Computed properties of HfNb2Si2 (P4/mbm)

The starting structure is a calculated one from the Open Quantum Materials Database.

The geometry is from r2SCAN (our DFT code, 500 eV cutoff) under symmetry constraints. Values from PBEsol (our DFT code) and the machine-learned potential PET-OMat-S follow a separate relaxation.

Computing times, on virtual CPUs of a shared AMD EPYC server
Method | k-points | One run
r2SCAN (our DFT code) | 5×5×9 | 52 s on 1 CPU
r2SCAN (VASP) | 5×5×9 | not given
PBEsol (our DFT code) | 5×5×9 | 29 s on 1 CPU
MS0 (VASP) | 5×5×9 | not given
r2SCAN+SOC (our DFT code) | 5×5×9 | 80 s on 2 CPUs
HSE06 (our DFT code) | 5×5×9 | 79 s on 6 CPUs
HISS+SOC (our DFT code) | 5×5×9 | 5.7 min on 16 CPUs
PET-OMat-S | n/a | under 1 s on 1 CPU
PBEsol+DMFT (w2dynamics) | 10×6×6 | not given
One run is the wall time to compute the 10-atom cell from scratch, at fixed geometry with those k-points, plus any analysis of its bands, orbitals and charges, which differs between methods. DMFT's k-points and times are for primitive cells, which can have fewer atoms, and one run covers its bands and all the iterations of its loop.

The density of states is a broadened average over interpolated bands, and can be 20% or more from the value at the Fermi level itself.

Property | r2SCAN | PBEsol | PET-OMat-S
Formation energy (eV/atom) | −0.805 | −0.814 | −0.726
Volume per atom (Å³) | 16.40 | 16.12 | 16.61
Bulk modulus (GPa) | n/a | 190 | 173
Density of states at E_F (states/eV per atom) | 0.20 | 0.22 | n/a
Shear modulus (GPa) | n/a | 128 | 100
Debye temperature from elasticity (K) | n/a | 501 | 448
Highest phonon at Γ (cm⁻¹) | n/a | 466 | 439

It has no band gap in r2SCAN, and the states at the Fermi level are mainly Nb d and Hf d. It has none in HSE06 or HISS+SOC either. Dynamical mean-field theory (PBEsol+DMFT in w2dynamics; U = 3 eV and J = 0.48 eV on Nb d) describes the paramagnet at 600 K. Such results depend on U and J. The paramagnet is a Fermi liquid. It has a mass enhancement of 1.1 and no large unscreened d moment.

At 0 K, PBEsol finds no imaginary vibration at the zone centre.

The crystal is tetragonal (P4/mbm). Its primitive cell in POSCAR format:
HfNb2Si2
1.0
6.852 0 0
0 6.852 0
0 0 3.4932
Si Nb Hf
4 4 2
Direct
0.3753 0.8753 0
0.6247 0.1247 0
0.1247 0.3753 0
0.8753 0.6247 0
0.1712 0.6712 0.5
0.8288 0.3288 0.5
0.3288 0.1712 0.5
0.6712 0.8288 0.5
0 0 0
0.5 0.5 0